Relaxed structures: Mo3SnS6Se2

One point defect at a time was put into Mo3SnS6Se2: S vacancy (site 6 of 6); Se-on-Mo antisite (site 1 of 3); Mo vacancy (site 3 of 3). The perfect cell has 36 atoms. Its lattice was held, and the atoms relaxed.

Mo3SnS6Se2 (P3m1), relaxed in r2SCAN+rVV10:
{"group": "P3m1", "cell": {"a": 3.311, "c": 24.977}, "sites": [["Mo", "1b", "1/3", "2/3", 0.3718], ["Mo", "1b", "1/3", "2/3", 0.8759], ["Mo", "1c", "2/3", "1/3", 0.1191], ["S", "1b", "1/3", "2/3", 0.0592], ["S", "1b", "1/3", "2/3", 0.5628], ["S", "1b", "1/3", "2/3", 0.6942], ["S", "1c", "2/3", "1/3", 0.3118], ["S", "1c", "2/3", "1/3", 0.8153], ["S", "1c", "2/3", "1/3", 0.9366], ["Se", "1b", "1/3", "2/3", 0.1859], ["Se", "1c", "2/3", "1/3", 0.4386], ["Sn", "1c", "2/3", "1/3", 0.6287]]}

Mo3SnS6Se2 (P3m1), relaxed in rVV10:
{"group": "P3m1", "cell": {"a": 3.362, "c": 24.899}, "sites": [["Mo", "1b", "1/3", "2/3", 0.1242], ["Mo", "1b", "1/3", "2/3", 0.6282], ["Mo", "1c", "2/3", "1/3", 0.8813], ["S", "1b", "1/3", "2/3", 0.3041], ["S", "1b", "1/3", "2/3", 0.4387], ["S", "1b", "1/3", "2/3", 0.942], ["S", "1c", "2/3", "1/3", 0.0627], ["S", "1c", "2/3", "1/3", 0.1858], ["S", "1c", "2/3", "1/3", 0.689], ["Se", "1b", "1/3", "2/3", 0.813], ["Se", "1c", "2/3", "1/3", 0.5599], ["Sn", "1c", "2/3", "1/3", 0.3712]]}

A neutral S vacancy (site 6 of 6) in Mo3SnS6Se2 (P3m1), 36-atom cell, relaxed in r2SCAN+rVV10:
{"group": "P31m", "cell": {"a": 5.734, "c": 24.977}, "sites": [["Mo", "1a", 0, 0, 0.1235], ["Mo", "1a", 0, 0, 0.6281], ["Mo", "2b", "1/3", "2/3", 0.1235], ["Mo", "2b", "1/3", "2/3", 0.6282], ["Mo", "3c", 0, 0.6526, 0.8813], ["S", "1a", 0, 0, 0.3055], ["S", "1a", 0, 0, 0.437], ["S", "2b", "1/3", "2/3", 0.3055], ["S", "2b", "1/3", "2/3", 0.437], ["S", "2b", "1/3", "2/3", 0.9413], ["S", "3c", 0, 0.6667, 0.1841], ["S", "3c", 0, 0.6668, 0.0628], ["S", "3c", 0, 0.6671, 0.6882], ["Se", "1a", 0, 0, 0.8203], ["Se", "2b", "1/3", "2/3", 0.8129], ["Se", "3c", 0, 0.6665, 0.5614], ["Sn", "3c", 0, 0.6667, 0.3711]]}

A neutral S vacancy (site 6 of 6) in Mo3SnS6Se2 (P3m1), 36-atom cell, relaxed in rVV10:
{"group": "P31m", "cell": {"a": 5.824, "c": 24.899}, "sites": [["Mo", "1a", 0, 0, 0.1235], ["Mo", "1a", 0, 0, 0.6282], ["Mo", "2b", "1/3", "2/3", 0.1236], ["Mo", "2b", "1/3", "2/3", 0.6284], ["Mo", "3c", 0, 0.6489, 0.8816], ["S", "1a", 0, 0, 0.304], ["S", "1a", 0, 0, 0.4386], ["S", "2b", "1/3", "2/3", 0.304], ["S", "2b", "1/3", "2/3", 0.4385], ["S", "2b", "1/3", "2/3", 0.9426], ["S", "3c", 0, 0.6667, 0.062], ["S", "3c", 0, 0.6668, 0.1851], ["S", "3c", 0, 0.6673, 0.6891], ["Se", "1a", 0, 0, 0.8203], ["Se", "2b", "1/3", "2/3", 0.8113], ["Se", "3c", 0, 0.6665, 0.56], ["Sn", "3c", 0, 0.6667, 0.3711]]}

A neutral Se-on-Mo antisite (site 1 of 3) in Mo3SnS6Se2 (P3m1), 36-atom cell, relaxed in r2SCAN+rVV10:
36
Lattice="0 5.7344 0 -4.9662 -2.8672 0 0 0 24.9765" pbc="T T T"
S -1.563 -0.788 1.548
S -3.412 1.744 1.548
S -0.138 1.989 1.568
Mo -1.665 1.027 3.103
Se -2.762 3.504 3.093
Mo -0.068 3.792 3.103
S -0.139 1.989 4.643
S -1.568 -0.791 4.654
S -3.412 1.75 4.654
S -3.344 -1.895 7.63
S -1.698 0.972 7.636
S -0.037 3.848 7.636
Sn -1.69 -0.938 9.276
Sn -3.345 1.928 9.276
Sn -0.033 1.928 9.263
S -3.343 -1.895 10.916
S -1.68 0.973 10.919
S -0.03 3.831 10.919
Se -1.671 -0.949 14.032
Se -3.327 1.918 14.032
Se -0.016 1.918 14.032
Mo -3.327 -1.905 15.701
Mo -1.671 0.962 15.701
Mo -0.016 3.829 15.701
S -1.671 -0.949 17.2
S -3.327 1.918 17.2
S -0.016 1.918 17.2
Se -3.321 -1.909 20.356
Se -1.666 0.959 20.356
Se -0.01 3.826 20.356
Mo -1.666 -0.953 22.025
Mo -3.321 1.915 22.025
Mo -0.01 1.915 22.025
S -3.321 -1.908 23.524
S -1.664 0.96 23.521
S -0.01 3.825 23.521

A neutral Se-on-Mo antisite (site 1 of 3) in Mo3SnS6Se2 (P3m1), 36-atom cell, relaxed in rVV10:
36
Lattice="0 5.8238 0 -5.0436 -2.9119 0 0 0 24.8993" pbc="T T T"
S -1.581 -0.787 1.525
S -3.473 1.759 1.525
S -0.154 2.028 1.547
Mo -1.695 1.048 3.106
Se -2.814 3.563 3.091
Mo -0.076 3.852 3.106
S -1.589 -0.793 4.68
S -3.473 1.768 4.68
S -0.152 2.026 4.664
S -3.387 -1.93 7.565
S -1.72 0.981 7.576
S -0.031 3.906 7.576
Sn -0.027 1.954 9.228
Sn -1.71 -0.957 9.251
Sn -3.391 1.955 9.251
S -3.392 -1.927 10.92
S -1.697 0.987 10.925
S -0.025 3.884 10.925
Se -1.698 -0.964 13.95
Se -3.379 1.948 13.95
Se -0.016 1.948 13.951
Mo -3.379 -1.935 15.651
Mo -1.698 0.977 15.65
Mo -0.016 3.889 15.65
S -1.697 -0.964 17.164
S -3.379 1.948 17.164
S -0.016 1.948 17.164
Se -3.373 -1.938 20.26
Se -1.693 0.974 20.26
Se -0.011 3.887 20.26
Mo -1.693 -0.967 21.96
Mo -3.374 1.946 21.96
Mo -0.01 1.945 21.959
S -3.374 -1.937 23.475
S -1.691 0.976 23.469
S -0.011 3.884 23.469

A neutral Mo vacancy (site 3 of 3) in Mo3SnS6Se2 (P3m1), 36-atom cell, relaxed in r2SCAN+rVV10:
{"group": "P31m", "cell": {"a": 5.734, "c": 24.977}, "sites": [["Mo", "2b", "1/3", "2/3", 0.8887], ["Mo", "3c", 0, 0.3331, 0.6277], ["Mo", "3c", 0, 0.3334, 0.1228], ["S", "1a", 0, 0, 0.0623], ["S", "1a", 0, 0, 0.1835], ["S", "1a", 0, 0, 0.6881], ["S", "2b", "1/3", "2/3", 0.0621], ["S", "2b", "1/3", "2/3", 0.1834], ["S", "2b", "1/3", "2/3", 0.6876], ["S", "3c", 0, 0.3333, 0.4363], ["S", "3c", 0, 0.3334, 0.3049], ["S", "3c", 0, 0.3375, 0.9414], ["Se", "1a", 0, 0, 0.561], ["Se", "2b", "1/3", "2/3", 0.5609], ["Se", "3c", 0, 0.3772, 0.8158], ["Sn", "1a", 0, 0, 0.3705], ["Sn", "2b", "1/3", "2/3", 0.3705]]}

A neutral Mo vacancy (site 3 of 3) in Mo3SnS6Se2 (P3m1), 36-atom cell, relaxed in rVV10:
{"group": "P31m", "cell": {"a": 5.824, "c": 24.899}, "sites": [["Mo", "2b", "1/3", "2/3", 0.8887], ["Mo", "3c", 0, 0.3331, 0.6277], ["Mo", "3c", 0, 0.3334, 0.1234], ["S", "1a", 0, 0, 0.0619], ["S", "1a", 0, 0, 0.1849], ["S", "1a", 0, 0, 0.6889], ["S", "2b", "1/3", "2/3", 0.0618], ["S", "2b", "1/3", "2/3", 0.1849], ["S", "2b", "1/3", "2/3", 0.6883], ["S", "3c", 0, 0.3333, 0.4378], ["S", "3c", 0, 0.3334, 0.3034], ["S", "3c", 0, 0.337, 0.9418], ["Se", "1a", 0, 0, 0.5595], ["Se", "2b", "1/3", "2/3", 0.5594], ["Se", "3c", 0, 0.3667, 0.8146], ["Sn", "1a", 0, 0, 0.3704], ["Sn", "2b", "1/3", "2/3", 0.3705]]}
